Crystal record: CdZn4S5 (Imm2)

The starting structure is that of ZnS (F-43m), with 1/5 of the Zn replaced by Cd in one ordered arrangement.

How was it computed?
The geometry is from HSE06 (our DFT code, 420 eV cutoff) under symmetry constraints. Values from r2SCAN (our DFT code) and the machine-learned potential PET-OMAD-S follow a separate relaxation.

Computing times, on virtual CPUs of a shared AMD EPYC server
Method | k-points | One run
HSE06 (our DFT code) | 7×7×7 | 87 s on 8 CPUs
HSE06 (VASP) | 4×4×4 | not given
r2SCAN (our DFT code) | 7×7×7 | 2 min on 1 CPU
r2SCAN+D4 (our DFT code) | 7×7×7 | 72 s on 1 CPU
HISS (our DFT code) | 4×4×4 | 1.9 min on 2 CPUs
PET-OMAD-S | n/a | under 1 s on 1 CPU
One run is the wall time to compute the 10-atom cell from scratch, at fixed geometry with those k-points, plus any analysis of its bands, orbitals and charges, which differs between methods. Semilocal runs correct the energies, forces and stresses of HSE06 (VASP) and HISS (our DFT code) for a coarse k-mesh, and a single run's time leaves them out.

The formation energy's elemental references include the S8 molecule.

Where are the atoms?
The crystal is orthorhombic (Imm2). Its primitive cell in fractional coordinates:
a, b, c = 3.888, 5.52, 10.332 Å; α, β, γ = 74.51°, 100.84°, 90°
S 0.7002 0.5566 0.4005
S 0.2998 0.9571 0.5995
S 0.8928 0.3663 0.7856
S 0.5 0.7135 0
S 0.1072 0.1519 0.2144
Zn 0.2028 0.7984 0.4057
Zn 0.7972 0.2041 0.5943
Zn 0.3961 0.6035 0.7923
Zn 0.6039 0.3957 0.2077
Cd 0 0.0027 0

What does the calculation predict?
Band gap (eV): HSE06 gives 2.90, r2SCAN gives 2.31
Formation energy (eV/atom): HSE06 gives −0.927, r2SCAN gives −0.953, PET-OMAD-S gives −0.782
Volume per atom (Å³): HSE06 gives 20.96, r2SCAN gives 20.61, PET-OMAD-S gives 20.21
Bulk modulus (GPa): PET-OMAD-S gives 72

In HSE06 the gap is direct; the valence edge is mainly S p; the conduction edge is mainly S s and Zn s. Local-orbital PBEsol in the program CP2K disagrees on the band gap, giving 1.53 eV.

What has been measured?
A sample of this composition has been made, with a cell that fits F-43m (Parameshwari et al., 2014).

What is known of its stability?
At 0 K, PBEsol in our DFT code finds no imaginary vibration at the zone centre.